Orthorhombic MgNi2Si2 from first principles

The starting structure is a calculated one from the Alexandria database (agm003394126).

How was it computed?
r2SCAN: meta-GGA DFT (VASP), gave the structure
HSE06: hybrid DFT (VASP), at the r2SCAN geometry
PBEsol: plane-wave DFT (VASP), relaxed for itself
MACE-MPA-0: machine-learned potential, relaxed for itself

Computing times, on virtual CPUs of a shared AMD EPYC server
Method | k-points | One run
r2SCAN (VASP) | 9×9×4 | not given
r2SCAN (GPAW) | 9×9×4 | 14 min on 8 CPUs
PBEsol (VASP) | 9×9×4 | not given
r2SCAN-L (VASP) | 9×9×4 | not given
HSE06 (VASP) | 8×8×4 | not given
MACE-MPA-0 | n/a | under 1 s on 1 CPU
PBEsol+DMFT (w2dynamics) | 8×8×4 | not given
One run is the wall time to compute the 10-atom cell from scratch, at fixed geometry with those k-points, plus any analysis of its bands, orbitals and charges, which differs between methods. HSE06 (VASP) takes its exact exchange from every second k-point along each axis. DMFT's k-points and times are for primitive cells, which can have fewer atoms, and one run covers its bands and all the iterations of its loop.

The properties listed below are for a state with no moment on Ni. HSE06 tends to make a metal's bands too wide and its moments too large, so a GGA is often nearer to measurement. The density of states is a broadened average over interpolated bands, and can be 20% or more from the value at the Fermi level itself.

Where are the atoms?
The crystal is orthorhombic (Cmcm). Its primitive cell in extended XYZ format, in Å:
10
Lattice="3.1656 -2.5598 0 3.1656 2.5598 0 0 0 8.5838" pbc="T T T"
Mg 3.166 -1.525 2.146
Mg 3.166 1.525 6.438
Si 3.166 -0.962 5.205
Si 3.166 0.962 3.379
Si 3.166 0.962 0.913
Si 3.166 -0.962 7.671
Ni 1.306 0 0
Ni 5.025 0 0
Ni 5.025 0 4.292
Ni 1.306 0 4.292

What does the calculation predict?
Method | Formation energy (eV/atom) | Volume per atom (Å³) | Bulk modulus (GPa) | Density of states within 0.4 eV of E_F (states/eV per atom)
r2SCAN | −0.405 | 13.91 | n/a | 0.33
HSE06 | n/a | n/a | n/a | 0.22
PBEsol | −0.466 | 13.88 | n/a | 0.35
MACE-MPA-0 | −0.423 | 14.31 | 116 | n/a

It has no band gap in r2SCAN, and the states at the Fermi level are mainly Ni d. It has none in HSE06 either. Dynamical mean-field theory (PBEsol+DMFT in w2dynamics; U = 8.5 eV and J = 0.93 eV on Ni d) describes the paramagnet at 600 K. Such results depend on U and J. The paramagnet is a Fermi liquid. It has a mass enhancement of 1.1 and no large unscreened d moment.

What is known of its stability?
At 0 K, MACE-MPA-0 finds no imaginary vibration in a supercell of 40 atoms.